Relaxed structures: SnSe2

Shear strain was applied to SnSe2 between [1-100] and [11-20]. The strain is the decrease of the right angle between them, in hundredths of a radian. Only the atoms relaxed in the strained cells.

SnSe2 (P-3m1), +1.5% shear strain between [1-100] and [11-20], relaxed in PBE+D3(BJ) (VASP):
{"group": "P-1", "cell": {"a": 3.817, "b": 3.842, "c": 6.009, "alpha": 90.0, "beta": 90.0, "gamma": 119.35}, "sites": [["Se", "2i", 0.3334, 0.6659, 0.7347], ["Sn", "1a", 0, 0, 0]]}

SnSe2 (P-3m1), +3% shear strain between [1-100] and [11-20], relaxed in PBE+D3(BJ) (VASP):
{"group": "P-1", "cell": {"a": 3.792, "b": 3.842, "c": 6.009, "alpha": 90.0, "beta": 90.0, "gamma": 118.71}, "sites": [["Se", "2i", 0.3334, 0.6652, 0.7347], ["Sn", "1a", 0, 0, 0]]}

SnSe2 (P-3m1), +4.5% shear strain between [1-100] and [11-20], relaxed in PBE+D3(BJ) (VASP):
{"group": "P-1", "cell": {"a": 3.767, "b": 3.843, "c": 6.009, "alpha": 90.0, "beta": 90.0, "gamma": 118.05}, "sites": [["Se", "2i", 0.3336, 0.6644, 0.7346], ["Sn", "1a", 0, 0, 0]]}
